Relaxed structures: Pb4S3Se

One point defect at a time was put into Pb4S3Se: S-on-Se antisite; Pb interstitial. The perfect cell has 32 atoms. Its lattice was held, and the atoms relaxed.

Pb4S3Se (Pmmm), relaxed in r2SCAN+rVV10 (our DFT code):
{"group": "Pmmm", "cell": {"a": 4.232, "b": 6.011, "c": 8.467}, "sites": [["Pb", "1a", 0, 0, 0], ["Pb", "1c", 0, 0, 0.5], ["Pb", "2t", 0.5, 0.5, 0.2426], ["S", "1e", 0, 0.5, 0], ["S", "2s", 0.5, 0, 0.2488], ["Se", "1g", 0, 0.5, 0.5]]}

Pb4S3Se (Pmmm), relaxed in LDA (CP2K):
{"group": "Pmmm", "cell": {"a": 4.133, "b": 5.873, "c": 8.274}, "sites": [["Pb", "1a", 0, 0, 0], ["Pb", "1c", 0, 0, 0.5], ["Pb", "2t", 0.5, 0.5, 0.2426], ["S", "1e", 0, 0.5, 0], ["S", "2s", 0.5, 0, 0.249], ["Se", "1g", 0, 0.5, 0.5]]}

A neutral S-on-Se antisite in Pb4S3Se (Pmmm), 32-atom cell, relaxed in r2SCAN+rVV10 (our DFT code):
{"group": "Fmmm", "cell": {"a": 12.022, "b": 16.928, "c": 16.934}, "sites": [["Pb", "8d", 0.25, 0, 0.25], ["Pb", "8e", 0.25, 0.25, 0], ["Pb", "8f", 0.25, 0.25, 0.25], ["Pb", "8g", 0.2464, 0, 0.5], ["Pb", "16m", 0, 0.1232, 0.3733], ["Pb", "16m", 0, 0.1249, 0.1288], ["S", "4b", 0, 0, 0.5], ["S", "8c", 0, 0.25, 0.25], ["S", "8i", 0, 0, 0.2503], ["S", "32p", 0.2497, 0.1249, 0.3746], ["Se", "4a", 0, 0, 0], ["Se", "8h", 0, 0.2499, 0.5]]}

A neutral S-on-Se antisite in Pb4S3Se (Pmmm), 32-atom cell, relaxed in rVV10 (our DFT code):
{"group": "Fmmm", "cell": {"a": 12.208, "b": 17.173, "c": 17.21}, "sites": [["Pb", "8d", 0.25, 0, 0.25], ["Pb", "8e", 0.25, 0.25, 0], ["Pb", "8f", 0.25, 0.25, 0.25], ["Pb", "8g", 0.2462, 0, 0], ["Pb", "16m", 0, 0.1231, 0.1268], ["Pb", "16m", 0, 0.125, 0.371], ["S", "4a", 0, 0, 0], ["S", "8c", 0, 0.25, 0.25], ["S", "8i", 0, 0, 0.2496], ["S", "32p", 0.2496, 0.1248, 0.1255], ["Se", "4b", 0, 0, 0.5], ["Se", "8h", 0, 0.25, 0]]}

A neutral S-on-Se antisite in Pb4S3Se (Pmmm), 32-atom cell, relaxed in LDA (CP2K):
{"group": "Fmmm", "cell": {"a": 11.747, "b": 16.533, "c": 16.548}, "sites": [["Pb", "8d", 0.25, 0, 0.25], ["Pb", "8e", 0.25, 0.25, 0], ["Pb", "8f", 0.25, 0.25, 0.25], ["Pb", "8g", 0.2464, 0, 0], ["Pb", "16m", 0, 0.1232, 0.1268], ["Pb", "16m", 0, 0.125, 0.3712], ["S", "4a", 0, 0, 0], ["S", "8c", 0, 0.25, 0.25], ["S", "8i", 0, 0, 0.2497], ["S", "32p", 0.2497, 0.1249, 0.1254], ["Se", "4b", 0, 0, 0.5], ["Se", "8h", 0, 0.25, 0]]}

A neutral Pb interstitial in Pb4S3Se (Pmmm), 32-atom cell, relaxed in r2SCAN+rVV10 (our DFT code):
33
Lattice="5.9336 8.4642 0.9623 5.9336 -8.4642 0.9623 -4.5782 0 -9.3202" pbc="T T T"
Pb -1.012 0.011 -8.518
S -0.106 -2.406 -7.519
S -0.106 2.427 -7.519
Pb 2.506 -6.299 -7.074
Pb 2.639 -2.138 -7.059
Pb 2.639 2.159 -7.059
Pb 2.506 6.32 -7.074
S 5.668 -2.023 -6.449
S 5.668 2.044 -6.449
Pb -0.726 0.011 -5.284
Se 2.258 -4.344 -4.933
Se 2.26 0.011 -4.932
Se 2.258 4.365 -4.933
Pb 5.243 0.011 -4.583
Pb 5.225 -4.221 -4.452
Pb 5.225 4.242 -4.452
Se 8.195 0.011 -3.972
Pb 1.877 -2.139 -2.806
Pb 1.877 2.16 -2.806
S 4.78 -6.421 -2.452
S 4.78 6.442 -2.452
S 4.62 -2.408 -2.346
S 4.62 2.429 -2.346
Pb 7.944 -2.144 -1.831
Pb 7.944 2.165 -1.831
Pb 5.533 0.011 -1.354
S 1.441 0.011 -1.035
Pb 4.547 -4.266 -0.272
Pb 4.547 4.287 -0.272
S 7.513 -4.221 0.209
S 7.513 4.242 0.209
S 7.653 0.011 0.491
Pb 10.48 0.011 0.689

A neutral Pb interstitial in Pb4S3Se (Pmmm), 32-atom cell, relaxed in rVV10 (our DFT code):
33
Lattice="6.0251 8.5867 0.9771 6.0251 -8.5867 0.9771 -4.6477 0 -9.4709" pbc="T T T"
Pb -1.039 0.011 -8.647
S -0.132 -2.43 -7.626
S -0.132 2.451 -7.626
Pb 2.528 -6.373 -7.191
Pb 2.672 -2.162 -7.183
Pb 2.672 2.183 -7.183
Pb 2.528 6.395 -7.191
S 5.732 -2.07 -6.579
S 5.732 2.091 -6.579
Pb -0.73 0.011 -5.345
Se 2.294 -4.38 -5.013
Se 2.294 0.011 -5.013
Se 2.294 4.402 -5.013
Pb 5.317 0.011 -4.681
Pb 5.306 -4.283 -4.525
Pb 5.306 4.305 -4.525
Se 8.319 0.011 -4.036
Pb 1.915 -2.162 -2.843
Pb 1.915 2.184 -2.843
S 4.881 -6.495 -2.47
S 4.881 6.517 -2.47
S 4.72 -2.43 -2.402
S 4.72 2.451 -2.402
Pb 8.084 -2.192 -1.858
Pb 8.084 2.213 -1.858
Pb 5.624 0.011 -1.378
S 1.455 0.011 -1.028
Pb 4.617 -4.314 -0.278
Pb 4.617 4.336 -0.278
S 7.631 -4.283 0.211
S 7.631 4.304 0.211
S 7.781 0.011 0.472
Pb 10.643 0.011 0.7

A neutral Pb interstitial in Pb4S3Se (Pmmm), 32-atom cell, relaxed in LDA (CP2K):
33
Lattice="5.7975 8.2663 0.9402 5.7975 -8.2663 0.9402 -4.473 0 -9.1075" pbc="T T T"
Pb -0.986 0.01 -8.324
S -0.105 -2.352 -7.35
S -0.105 2.372 -7.35
Pb 2.457 -6.149 -6.913
Pb 2.588 -2.09 -6.894
Pb 2.588 2.11 -6.894
Pb 2.457 6.169 -6.913
S 5.527 -1.98 -6.308
S 5.527 2.001 -6.308
Pb -0.704 0.01 -5.171
Se 2.207 -4.231 -4.82
Se 2.206 0.01 -4.821
Se 2.207 4.252 -4.82
Pb 5.116 0.01 -4.47
Pb 5.105 -4.123 -4.35
Pb 5.105 4.143 -4.35
Se 8.003 0.01 -3.88
Pb 1.825 -2.09 -2.746
Pb 1.825 2.11 -2.746
S 4.684 -6.265 -2.393
S 4.684 6.286 -2.393
S 4.517 -2.352 -2.29
S 4.517 2.372 -2.29
Pb 7.754 -2.098 -1.787
Pb 7.754 2.119 -1.787
Pb 5.4 0.01 -1.317
S 1.408 0.01 -1.013
Pb 4.443 -4.181 -0.266
Pb 4.443 4.202 -0.266
S 7.342 -4.123 0.203
S 7.342 4.143 0.203
S 7.477 0.01 0.48
Pb 10.24 0.01 0.674
